Relaxed structures: Ga6P5As

In Ga6P5As, every Ga atom was replaced by Al or In. Each began in the structure of Ga6P5As, and the atoms and the lattice relaxed within its symmetry.

Al6P5As (Cm), relaxed in PBE:
{"group": "Cm", "cell": {"a": 13.437, "b": 3.914, "c": 11.199, "beta": 116.57}, "sites": [["Al", "2a", 0.0786, 0.5, 0.8532], ["Al", "2a", 0.0881, 0, 0.4784], ["Al", "2a", 0.2451, 0, 0.1912], ["Al", "2a", 0.2499, 0.5, 0.8027], ["Al", "2a", 0.4117, 0.5, 0.5218], ["Al", "2a", 0.423, 0, 0.1537], ["As", "2a", 0.422, 0.5, 0.0187], ["P", "2a", 0.0811, 0, 0.9798], ["P", "2a", 0.0927, 0.5, 0.3559], ["P", "2a", 0.2416, 0.5, 0.3154], ["P", "2a", 0.2574, 0, 0.6825], ["P", "2a", 0.4088, 0, 0.6468]]}

Al6P5As (Cm), held on the lattice of Ga6P5As, relaxed in PBE:
{"group": "Cm", "cell": {"a": 13.154, "b": 3.917, "c": 11.117, "beta": 115.68}, "sites": [["Al", "2a", 0.0782, 0.5, 0.8533], ["Al", "2a", 0.0883, 0, 0.4784], ["Al", "2a", 0.2448, 0, 0.1911], ["Al", "2a", 0.2501, 0.5, 0.8026], ["Al", "2a", 0.4115, 0.5, 0.5218], ["Al", "2a", 0.4234, 0, 0.1538], ["As", "2a", 0.4208, 0.5, 0.0189], ["P", "2a", 0.0821, 0, 0.9796], ["P", "2a", 0.0918, 0.5, 0.3563], ["P", "2a", 0.2427, 0.5, 0.3151], ["P", "2a", 0.2564, 0, 0.6827], ["P", "2a", 0.4099, 0, 0.6465]]}
